Relaxed structures: Si

In pure Si, one Si atom in 54 was replaced by In or Sn. All runs used one cell of 54 atoms, in which the atoms and the lattice relaxed.

In substituting for Si in Si (Fd-3m), 1 in 54, spin-polarized, relaxed in PBEsol (VASP):
{"group": "F-43m", "cell": {"a": 16.367}, "sites": [["In", "4a", 0, 0, 0], ["Si", "4c", 0.25, 0.25, 0.25], ["Si", "16e", "1/12", "1/12", "7/12"], ["Si", "16e", 0.0886, 0.0886, 0.9114], ["Si", "16e", 0.1666, 0.1666, 0.3334], ["Si", "16e", "1/6", "1/6", "2/3"], ["Si", "24f", 0, 0, 0.3334], ["Si", "24g", 0.0831, 0.25, 0.75], ["Si", "48h", 0.0002, 0.1675, 0.8325], ["Si", "48h", 0.0832, 0.0832, 0.2499]]}

Sn substituting for Si in Si (Fd-3m), 1 in 54, relaxed in PBEsol (VASP):
{"group": "F-43m", "cell": {"a": 16.37}, "sites": [["Si", "4c", 0.25, 0.25, 0.25], ["Si", "16e", 0.0834, 0.0834, 0.5834], ["Si", "16e", 0.0888, 0.0888, 0.9112], ["Si", "16e", 0.1666, 0.1666, 0.3334], ["Si", "16e", 0.1667, 0.1667, 0.6667], ["Si", "24f", 0, 0, 0.3335], ["Si", "24g", 0.0832, 0.25, 0.75], ["Si", "48h", 0, 0.1678, 0.1678], ["Si", "48h", 0.0832, 0.0832, 0.2501], ["Sn", "4a", 0, 0, 0]]}
